Relaxed structures: Y2Sc2O

One point defect at a time was put into Y2Sc2O: Sc vacancy (14-fold site); Sc vacancy (12-fold site); Sc-on-Y antisite. The perfect cell has 30 atoms. Its lattice was held, and the atoms relaxed.

Y2Sc2O (P4/mmm), relaxed in r2SCAN+rVV10:
{"group": "P4/mmm", "cell": {"a": 5.068, "c": 4.218}, "sites": [["O", "1b", 0, 0, 0.5], ["Sc", "1a", 0, 0, 0], ["Sc", "1c", 0.5, 0.5, 0], ["Y", "2e", 0, 0.5, 0.5]]}

A neutral Sc vacancy (14-fold site) in Y2Sc2O (P4/mmm), 30-atom cell, relaxed in r2SCAN:
{"group": "I4/mmm", "cell": {"a": 7.205, "c": 25.324}, "sites": [["O", "4e", 0, 0, 0.0903], ["O", "4e", 0, 0, 0.2527], ["O", "4e", 0, 0, 0.4178], ["Sc", "2b", 0, 0, 0.5], ["Sc", "4c", 0, 0.5, 0], ["Sc", "4e", 0, 0, 0.1689], ["Sc", "4e", 0, 0, 0.3355], ["Sc", "8g", 0, 0.5, 0.1662], ["Y", "8f", 0.25, 0.25, 0.25], ["Y", "16m", 0.2434, 0.2434, 0.0826]]}

A neutral Sc vacancy (14-fold site) in Y2Sc2O (P4/mmm), 30-atom cell, relaxed in PBEsol:
{"group": "I4/mmm", "cell": {"a": 7.007, "c": 25.47}, "sites": [["O", "4e", 0, 0, 0.0906], ["O", "4e", 0, 0, 0.2523], ["O", "4e", 0, 0, 0.4176], ["Sc", "2b", 0, 0, 0.5], ["Sc", "4c", 0, 0.5, 0], ["Sc", "4e", 0, 0, 0.1689], ["Sc", "4e", 0, 0, 0.335], ["Sc", "8g", 0, 0.5, 0.1664], ["Y", "8f", 0.25, 0.25, 0.25], ["Y", "16m", 0.2456, 0.2456, 0.0829]]}

A neutral Sc vacancy (14-fold site) in Y2Sc2O (P4/mmm), 30-atom cell, relaxed in r2SCAN+rVV10:
{"group": "I4/mmm", "cell": {"a": 7.167, "c": 25.309}, "sites": [["O", "4e", 0, 0, 0.0902], ["O", "4e", 0, 0, 0.2526], ["O", "4e", 0, 0, 0.4178], ["Sc", "2b", 0, 0, 0.5], ["Sc", "4c", 0, 0.5, 0], ["Sc", "4e", 0, 0, 0.1688], ["Sc", "4e", 0, 0, 0.3354], ["Sc", "8g", 0, 0.5, 0.1662], ["Y", "8f", 0.25, 0.25, 0.25], ["Y", "16m", 0.2437, 0.2437, 0.0825]]}

A neutral Sc vacancy (12-fold site) in Y2Sc2O (P4/mmm), 30-atom cell, relaxed in r2SCAN:
{"group": "I4/mmm", "cell": {"a": 7.205, "c": 25.324}, "sites": [["O", "4d", 0, 0.5, 0.25], ["O", "8g", 0, 0.5, 0.0819], ["Sc", "2b", 0, 0, 0.5], ["Sc", "4c", 0, 0.5, 0], ["Sc", "4e", 0, 0, 0.1685], ["Sc", "4e", 0, 0, 0.3338], ["Sc", "8g", 0, 0.5, 0.1663], ["Y", "8f", 0.25, 0.25, 0.25], ["Y", "16m", 0.2491, 0.2491, 0.083]]}

A neutral Sc vacancy (12-fold site) in Y2Sc2O (P4/mmm), 30-atom cell, relaxed in PBEsol:
{"group": "I4/mmm", "cell": {"a": 7.007, "c": 25.47}, "sites": [["O", "4d", 0, 0.5, 0.25], ["O", "8g", 0, 0.5, 0.0819], ["Sc", "2b", 0, 0, 0.5], ["Sc", "4c", 0, 0.5, 0], ["Sc", "4e", 0, 0, 0.1679], ["Sc", "4e", 0, 0, 0.3339], ["Sc", "8g", 0, 0.5, 0.1661], ["Y", "8f", 0.25, 0.25, 0.25], ["Y", "16m", 0.2498, 0.2498, 0.0828]]}

A neutral Sc vacancy (12-fold site) in Y2Sc2O (P4/mmm), 30-atom cell, relaxed in r2SCAN+rVV10:
{"group": "I4/mmm", "cell": {"a": 7.167, "c": 25.309}, "sites": [["O", "4d", 0, 0.5, 0.25], ["O", "8g", 0, 0.5, 0.0819], ["Sc", "2b", 0, 0, 0.5], ["Sc", "4c", 0, 0.5, 0], ["Sc", "4e", 0, 0, 0.1684], ["Sc", "4e", 0, 0, 0.3339], ["Sc", "8g", 0, 0.5, 0.1662], ["Y", "8f", 0.25, 0.25, 0.25], ["Y", "16m", 0.2489, 0.2489, 0.0829]]}

A neutral Sc-on-Y antisite in Y2Sc2O (P4/mmm), 30-atom cell, relaxed in r2SCAN:
{"group": "Fmmm", "cell": {"a": 10.19, "b": 10.19, "c": 25.324}, "sites": [["O", "8g", 0.2425, 0, 0], ["O", "16n", 0.2495, 0, 0.3336], ["Sc", "4a", 0, 0, 0], ["Sc", "8c", 0, 0.25, 0.25], ["Sc", "8d", 0.25, 0, 0.25], ["Sc", "16m", 0, 0.2476, 0.0821], ["Sc", "16n", 0.2458, 0, 0.0827], ["Y", "4b", 0, 0, 0.5], ["Y", "8e", 0.25, 0.25, 0], ["Y", "8i", 0, 0, 0.1665], ["Y", "8i", 0, 0, 0.3343], ["Y", "16j", 0.25, 0.25, 0.1664]]}

A neutral Sc-on-Y antisite in Y2Sc2O (P4/mmm), 30-atom cell, relaxed in PBEsol:
{"group": "Fmmm", "cell": {"a": 9.91, "b": 9.91, "c": 25.47}, "sites": [["O", "8g", 0.2417, 0, 0], ["O", "16n", 0.2497, 0, 0.3336], ["Sc", "4a", 0, 0, 0], ["Sc", "8c", 0, 0.25, 0.25], ["Sc", "8d", 0.25, 0, 0.25], ["Sc", "16m", 0, 0.248, 0.0822], ["Sc", "16n", 0.2456, 0, 0.0827], ["Y", "4b", 0, 0, 0.5], ["Y", "8e", 0.25, 0.25, 0], ["Y", "8i", 0, 0, 0.1667], ["Y", "8i", 0, 0, 0.3342], ["Y", "16j", 0.25, 0.25, 0.1664]]}

A neutral Sc-on-Y antisite in Y2Sc2O (P4/mmm), 30-atom cell, relaxed in r2SCAN+rVV10:
{"group": "Fmmm", "cell": {"a": 10.136, "b": 10.136, "c": 25.309}, "sites": [["O", "8g", 0.2422, 0, 0], ["O", "16n", 0.2495, 0, 0.3336], ["Sc", "4a", 0, 0, 0], ["Sc", "8c", 0, 0.25, 0.25], ["Sc", "8d", 0.25, 0, 0.25], ["Sc", "16m", 0, 0.2478, 0.0821], ["Sc", "16n", 0.2459, 0, 0.0827], ["Y", "4b", 0, 0, 0.5], ["Y", "8e", 0.25, 0.25, 0], ["Y", "8i", 0, 0, 0.1665], ["Y", "8i", 0, 0, 0.3342], ["Y", "16j", 0.25, 0.25, 0.1664]]}
